Crystal record: Rb2CuAuC4 (P4/mmm)

Rb2CuAuC4 was modelled from RbAuC2 (P4/mmm) by making a 1 + 1 superlattice of Au and Cu (001) planes.

We optimised the atoms and lattice with plane-wave r2SCAN in VASP, keeping the symmetry. We then ran the hybrid HSE06 (VASP) on the result. For comparison we relaxed it with PBEsol (VASP).

Computing times, on virtual CPUs of a shared Intel Xeon server
Method | k-points | One run
r2SCAN (VASP) | 6×6×3 | not given
PBEsol (VASP) | 6×6×3 | not given
r2SCAN+D3(BJ) (GPAW) | 6×6×3 | 3.2 min on 2 CPUs
TASK (VASP) | 6×6×3 | not given
N12-SX (VASP) | 3×3×2 | not given
HSE06 (VASP) | 3×3×2 | not given
HSE06+BSE (VASP) | 5×5×2 | not given
One run is the wall time to compute the 8-atom cell from scratch, at fixed geometry with those k-points, plus any analysis of its bands, orbitals and charges, which differs between methods. The time of a method with +BSE in its name includes its semilocal bands and screening, but not the run whose gap it borrows.

The formation energy's elemental references include diamond-cubic C. Optical values are for the mean permittivity over polarisations, from direct transitions, broadened by 0.1 eV or more, and lack excitons, local fields and phonons. They have a k-mesh of their own (10×10×4), which can leave them a few per cent off. For HSE06 they come from the transitions of r2SCAN, all moved by the difference between the direct gaps, which can jump by a few tenths of an eV where that gap changes its k-point or its bands. The onset of absorption is not the band gap. In tests on known crystals, it was typically 23% too low in PBEsol and 8% too low in r2SCAN, but 9% too high with the hybrid HSE06. In tests on transparent crystals, the index at 589 nm was typically 11% too high in PBEsol and 6% too high in r2SCAN, and 3 or 4% off with the hybrid HSE06. A review of the runs doubts the onset of strong absorption (10 per μm) from HSE06+BSE (VASP), as the k-mesh, or the interpolation on it, may be too coarse.

data_Rb2CuAuC4
_symmetry_space_group_name_H-M 'P4/mmm'
_symmetry_Int_Tables_number 123
_cell_length_a 4.497
_cell_length_b 4.497
_cell_length_c 10.109
_cell_angle_alpha 90
_cell_angle_beta 90
_cell_angle_gamma 90
loop_
_atom_site_label
_atom_site_fract_x
_atom_site_fract_y
_atom_site_fract_z
C1 0.5 0.5 0.1812
C2 0.5 0.5 0.3044
Rb1 0 0 0.2532
Cu1 0.5 0.5 0
Au1 0.5 0.5 0.5

At 0 K, PBEsol finds no imaginary vibration at the zone centre. In r2SCAN it is unstable against its elements.

Property | r2SCAN | HSE06 | PBEsol
Band gap (eV) | 2.07 | 3.01 | 1.81
Formation energy (eV/atom) | 0.120 | n/a | 0.308
Volume per atom (Å³) | 25.56 | n/a | 25.06
Onset of strong absorption (10 per μm), in eV | 2.34 | 3.26 | 2.10
Reflectance at 589 nm (%) | 17.8 | 11.4 | 24.2
Refractive index at 589 nm | 2.46 | 2.02 | 2.85

In r2SCAN the gap is indirect; the valence edge is mainly Cu d and C p; the conduction edge is mainly C p, Au p and Cu p. Local-orbital PBEsol+D3 in the program SIESTA disagrees on the formation energy, giving 0.455 eV/atom. Excitons were added by the Bethe-Salpeter equation (HSE06+BSE, in VASP), on r2SCAN bands moved rigidly to the gap of HSE06. A supercell's folded zone can make an indirect gap and its exciton count as direct. In tests, such excitons' binding energies lay 10 to 90% above those of published calculations. The ions are held still. In a polar crystal their screening weakens the real binding, at times severalfold if it is well under 1 eV. HSE06's gap is often 1 to 3 eV too narrow in a wide-gap crystal, and about 1 eV in a thin film, which puts the excitons too low by as much, and an index up to 15% too high. In HSE06+BSE, the lowest direct exciton's binding energy is 1.04 eV, the lowest bright exciton's energy is 2.25 eV and the onset of strong absorption is 2.06 eV. The binding energy counts from the smallest direct gap, and that exciton is dark or weak.